Tetragonal MnCu4Hg5 from first principles

This crystal was built from MnCu4Zn5 (P4/mmm) by replacing Zn by Hg.

Method
VASP relaxed the cell in PBEsol, with PBE PAW potentials (Mn_pv, Cu, Hg), a 500 eV cutoff, Gaussian smearing of 0.1 eV. A copy was also relaxed with the machine-learned potential PET-OMat-S.

Computing times, on virtual CPUs of a shared Intel Xeon server
Method | k-points | One run
PBEsol (VASP) | 11×11×2 | not given
rSCAN (VASP) | 11×11×2 | not given
MS-PBEl (VASP) | 11×11×2 | not given
PET-OMat-S | n/a | under 1 s on 1 CPU
PBEsol+DMFT (w2dynamics) | 12×12×2 | 6 min on 16 CPUs
One run is the wall time to compute the 10-atom cell from scratch, at fixed geometry with those k-points, plus any analysis of its bands, orbitals and charges, which differs between methods. DMFT's k-points and times are for primitive cells, which can have fewer atoms, and one run covers its bands and all the iterations of its loop.

The formation energy's elemental references include antiferromagnetic fcc Mn. The anisotropy is the energy with the spins across an axis, as a mean over such directions, less that with them along it. Here that axis is the crystal's main axis of symmetry. It is the spin-orbit part alone, with no dipolar or shape energy, for a perfectly ordered crystal at 0 K, from the magnetic force theorem on a finer k-mesh than the one listed (in the first method, 21×21×4). In tests on 17 metals, PBEsol gave the measured sign for 16, but came within a factor of two for only 10. The spins were started parallel, and another order may lie lower.

Structure
The crystal is tetragonal, P4/mmm (No. 123), with a = 3.144 Å, c = 16.278 Å. Its sites are Mn 1a (0, 0, 0); Cu 2g (0, 0, 0.2048), 2g (0, 0, 0.4018); Hg 1d (1/2, 1/2, 1/2), 2h (1/2, 1/2, 0.1062), 2h (1/2, 1/2, 0.3030).

Properties
Property | Method and value
Formation energy (eV/atom) | PBEsol gives 0.158, PET-OMat-S gives 0.210
Spin moment per atom (μB) | PBEsol gives 0.37
Volume per atom (Å³) | PBEsol gives 16.09, PET-OMat-S gives 17.04
Magnetocrystalline anisotropy (positive for an easy axis), in meV/atom | PBEsol gives 0.052

It has no band gap in PBEsol. With levels on about a quarter more k-points along each axis than its usual fine mesh, PBEsol gives a magnetocrystalline anisotropy (positive for an easy axis) of 0.033 meV/atom. Local-orbital PBEsol in the program SIESTA disagrees on the formation energy, giving −0.153 eV/atom. Dynamical mean-field theory (PBEsol+DMFT in w2dynamics; U = 6 eV and J = 0.76 eV on Mn d) describes the paramagnet at 600 K. Such results depend on U and J. The paramagnet is a metal whose carriers scatter strongly off the large moments of Mn, so no mass enhancement is given. It has unscreened d moments of up to 3.5 μB.

Stability
At 0 K, PET-OMat-S finds a vibration that is very soft or unstable. In PBEsol it is unstable against its elements.